Relaxed structures: TaNbCN

In TaNbCN, every Ta atom was replaced by V, Zr or W. Each began in the structure of TaNbCN, and the atoms and the lattice relaxed within its symmetry.

NbVCN (Pmm2), held on the lattice of TaNbCN, spin-polarized, relaxed in PBE:
{"group": "Pmm2", "cell": {"a": 2.873, "b": 3.013, "c": 5.193}, "sites": [["C", "1a", 0, 0, 0.1743], ["N", "1b", 0, 0.5, 0.6635], ["Nb", "1c", 0.5, 0, 0.8357], ["V", "1d", 0.5, 0.5, 0.3265]]}
